Relaxed structures: CaGa2

In CaGa2, every Ca atom was replaced by Y, Ba or La. Each began in the structure of CaGa2, and the atoms and the lattice relaxed within its symmetry.

CaGa2 (P6/mmm), unstable to distortion according to a learned potential, relaxed in r2SCAN (GPAW) (doubtful: it relaxed to a cell whose proportions differ from the given one's by over 8%):
{"group": "P6/mmm", "cell": {"a": 4.259, "c": 4.395}, "sites": [["Ca", "1a", 0, 0, 0], ["Ga", "2d", "1/3", "2/3", 0.5]]}

CaGa2 (P6/mmm), unstable to distortion according to a learned potential, relaxed in HSE06 (our DFT code) (doubtful: it relaxed to a cell whose proportions differ from the given one's by over 8%):
{"group": "P6/mmm", "cell": {"a": 4.278, "c": 4.414}, "sites": [["Ca", "1a", 0, 0, 0], ["Ga", "2d", "1/3", "2/3", 0.5]]}

CaGa2 (P6/mmm), unstable to distortion according to a learned potential, relaxed in LDA (CP2K):
{"group": "P6/mmm", "cell": {"a": 4.272, "c": 3.903}, "sites": [["Ca", "1a", 0, 0, 0], ["Ga", "2d", "1/3", "2/3", 0.5]]}

YGa2 (P6/mmm), relaxed in HSE06 (our DFT code):
{"group": "P6/mmm", "cell": {"a": 4.193, "c": 4.137}, "sites": [["Ga", "2d", "1/3", "2/3", 0.5], ["Y", "1a", 0, 0, 0]]}

BaGa2 (P6/mmm), relaxed in PBEsol (our DFT code):
{"group": "P6/mmm", "cell": {"a": 4.373, "c": 5.029}, "sites": [["Ba", "1a", 0, 0, 0], ["Ga", "2d", "1/3", "2/3", 0.5]]}

LaGa2 (P6/mmm), relaxed in HSE06 (our DFT code):
{"group": "P6/mmm", "cell": {"a": 4.31, "c": 4.472}, "sites": [["Ga", "2d", "1/3", "2/3", 0.5], ["La", "1a", 0, 0, 0]]}

LaGa2 (P6/mmm), held on the lattice of CaGa2, relaxed in PBEsol (our DFT code):
{"group": "P6/mmm", "cell": {"a": 4.322, "c": 3.966}, "sites": [["Ga", "2d", "1/3", "2/3", 0.5], ["La", "1a", 0, 0, 0]]}

LaGa2 (P6/mmm), held on the lattice of CaGa2, relaxed in r2SCAN (GPAW) (doubtful: it relaxed to a cell whose proportions differ from the given one's by over 8%):
{"group": "P6/mmm", "cell": {"a": 4.259, "c": 4.395}, "sites": [["Ga", "2d", "1/3", "2/3", 0.5], ["La", "1a", 0, 0, 0]]}

LaGa2 (P6/mmm), held on the lattice of CaGa2, relaxed in HSE06 (our DFT code) (doubtful: it relaxed to a cell whose proportions differ from the given one's by over 8%):
{"group": "P6/mmm", "cell": {"a": 4.279, "c": 4.415}, "sites": [["Ga", "2d", "1/3", "2/3", 0.5], ["La", "1a", 0, 0, 0]]}
